Relaxed structures: Y2ScInN4

The amount of C in Y2ScInN4 was varied, by putting it in place of one N atom (next to 3 In and 3 Y) in cells of 32 and 8 atoms. In each cell the atoms and the lattice relaxed.

C substituting for N (next to 3 In and 3 Y) in Y2ScInN4 (R3m), 6.25% C, spin-polarized, relaxed in PBEsol (VASP):
{"group": "R3m", "cell": {"a": 6.724, "c": 32.271}, "sites": [["C", "3a", 0, 0, 0.1203], ["In", "3a", 0, 0, 0.748], ["In", "9b", 0.001, 0.5005, 0.7487], ["N", "3a", 0, 0, 0.3734], ["N", "3a", 0, 0, 0.6287], ["N", "3a", 0, 0, 0.8753], ["N", "9b", 0.004, 0.502, 0.3709], ["N", "9b", 0.1667, 0.3335, 0.9624], ["N", "9b", 0.167, 0.3341, 0.2084], ["N", "9b", 0.1671, 0.3341, 0.4558], ["Sc", "3a", 0, 0, 0.0028], ["Sc", "9b", 0.167, 0.334, 0.3362], ["Y", "3a", 0, 0, 0.2528], ["Y", "3a", 0, 0, 0.4979], ["Y", "9b", 0.0006, 0.5003, 0.2531], ["Y", "9b", 0.0018, 0.5009, 0.4981]]}
